Ca4MgPb3Ge4 (P-43m)

Ca4MgPb3Ge4 was modelled from CaMgGe (F-43m; itself made from Mg2Si by substitution) by replacing 75% of the Mg by Pb in an ordered pattern.

How was it computed?
We optimised the atoms and lattice with plane-wave PBE, keeping the symmetry. For comparison we relaxed it with the machine-learned potential SevenNet-l3i5 and r2SCAN.

Computing times, on virtual CPUs of a shared Intel Xeon (Granite Rapids) server
Method | k-points | One run
PBE | 5×5×5 | 23 s on 1 CPU
r2SCAN | 5×5×5 | 40 s on 1 CPU
SevenNet-l3i5 | n/a | under 1 s on 1 CPU
One run is the wall time to compute the 12-atom cell from scratch, at fixed geometry with those k-points, plus any analysis of its bands, orbitals and charges, which differs between methods.

A machine-learned potential finds that this structure, once disturbed, distorts and gains at least 50 meV per atom. The density of states is a broadened average over interpolated bands, and can be 20% or more from the value at the Fermi level itself.

Where are the atoms?
The crystal is cubic (P-43m). Its primitive cell in POSCAR format:
Ca4MgPb3Ge4
1.0
0 7.0895 0
0 0 -7.0895
-7.0895 0 0
Pb Mg Ca Ge
3 1 4 4
Direct
0.25 0.75 0.75
0.25 0.25 0.25
0.75 0.25 0.75
0.75 0.75 0.25
0.75 0.25 0.25
0.75 0.75 0.75
0.25 0.25 0.75
0.25 0.75 0.25
0.9932 0.9932 0.0068
0.9932 0.5068 0.4932
0.5068 0.9932 0.4932
0.5068 0.5068 0.0068

What does the calculation predict?
Method | Formation energy (eV/atom) | Volume per atom (Å³) | Density of states within 0.4 eV of E_F (states/eV per atom)
PBE | −0.289 | 29.69 | 0.51
SevenNet-l3i5 | −0.379 | 28.51 | n/a
r2SCAN | −0.336 | 29.10 | 0.48

It has no band gap in PBE.

What is known of its stability?
At 0 K, PBE finds almost no stiffness against one strain.